Relaxed structures: CsSnI2Br

The crystal structure of CsSnI2Br was changed from Pmmm to P21/m or P4/mmm. The composition was held, and the atoms and the lattice relaxed within each structure's symmetry.

CsSnI2Br (P4/mmm), unstable to distortion according to a learned potential, relaxed in r2SCAN (VASP):
{"group": "P4/mmm", "cell": {"a": 6.265, "c": 5.794}, "sites": [["Br", "1b", 0, 0, 0.5], ["Cs", "1d", 0.5, 0.5, 0.5], ["I", "2f", 0, 0.5, 0], ["Sn", "1a", 0, 0, 0]]}

CsSnI2Br (P4/mmm), unstable to distortion according to a learned potential, relaxed in PBEsol (GPAW):
{"group": "P4/mmm", "cell": {"a": 6.179, "c": 5.72}, "sites": [["Br", "1b", 0, 0, 0.5], ["Cs", "1d", 0.5, 0.5, 0.5], ["I", "2f", 0, 0.5, 0], ["Sn", "1a", 0, 0, 0]]}
